Crystal record: YVSe4 (P3m1)

This crystal was derived from BiVSe4 (P3m1; itself made from SnS2 by substitution) by replacing Bi by Y.

Structure relaxed by PBE+D3(BJ) in the program VASP.

Computing times, on virtual CPUs of a shared server
Method | k-points | One run
PBE+D3(BJ) (VASP) | 11×11×3 | 5.6 min on 2 CPUs
One run is the wall time to compute the 6-atom cell from scratch, at fixed geometry with those k-points, plus any analysis of its bands, orbitals and charges, which differs between methods.

A machine-learned potential finds that this structure, once disturbed, distorts and gains at least 14 meV per atom. The density of states is a broadened average over interpolated bands, and can be 20% or more from the value at the Fermi level itself. The properties listed below are for a state without spin. A further run found that under PBE+D3(BJ) a magnetic state lies lower, so the missing moment comes from the set-up and isn't that functional's prediction.

data_YVSe4
_symmetry_space_group_name_H-M 'P3m1'
_symmetry_Int_Tables_number 156
_cell_length_a 3.592
_cell_length_b 3.592
_cell_length_c 12.185
_cell_angle_alpha 90
_cell_angle_beta 90
_cell_angle_gamma 120
loop_
_atom_site_label
_atom_site_fract_x
_atom_site_fract_y
_atom_site_fract_z
V1 0.6667 0.3333 0.1275
Se1 0.6667 0.3333 0.7746
Se2 0.3333 0.6667 0.2467
Se3 0 0 0.0066
Se4 0 0 0.4711
Y1 0.3333 0.6667 0.6235

Formation energy (eV/atom): PBE+D3(BJ) gives −0.845
Volume per atom (Å³): PBE+D3(BJ) gives 22.70
Density of states at E_F (states/eV per atom): PBE+D3(BJ) gives 0.92

It has no band gap in PBE+D3(BJ), and the states at the Fermi level are mainly V d and Se p.